Computed properties of FeNiH4 (Cmmm)

This crystal was built from CoNiF4 (Cmmm; itself made from CoF2 by substitution) by replacing Co by Fe, then replacing F by H.

The geometry is from PBE (420 eV cutoff) under symmetry constraints. Values from r2SCAN follow a separate relaxation.

Computing times, on virtual CPUs of a shared Intel Xeon (Granite Rapids) server
Method | k-points | One run
PBE | 10×10×14 | 2.7 min on 2 CPUs
r2SCAN | 10×10×14 | 2.2 min on 1 CPU
HSEsol | 6×6×8 | 2.7 min on 4 CPUs
One run is the wall time to compute the 6-atom cell from scratch, at fixed geometry with those k-points, plus any analysis of its bands, orbitals and charges, which differs between methods.

A machine-learned potential finds that this structure, once disturbed, distorts and gains at least 38 meV per atom. The density of states is a broadened average over interpolated bands, and can be 20% or more from the value at the Fermi level itself. Bulk FeNiH4 was computed with one antiparallel order, which can lower its symmetry. At its relaxed geometry under PBE, the parallel order ends within 15 meV per magnetic atom, so the true order is left open.

Formation energy (eV/atom): PBE gives 0.157, r2SCAN gives 0.129
Spin moment per atom (μB): PBE gives 0.40, r2SCAN gives 0.46
Volume per atom (Å³): PBE gives 6.59, r2SCAN gives 6.71
Density of states at E_F (states/eV per atom): PBE gives 0.57, r2SCAN gives 0.27

It has no band gap in PBE, and the states at the Fermi level are mainly Fe d.

In PBE it is unstable against its elements.

Orthorhombic, Cmmm (No. 65), with a = 5.529 Å, b = 5.570 Å, c = 2.568 Å
H 4i (0, 0.300, 0), 4h (0.186, 0, 1/2)
Fe 2c (0, 1/2, 1/2)
Ni 2a (0, 0, 0)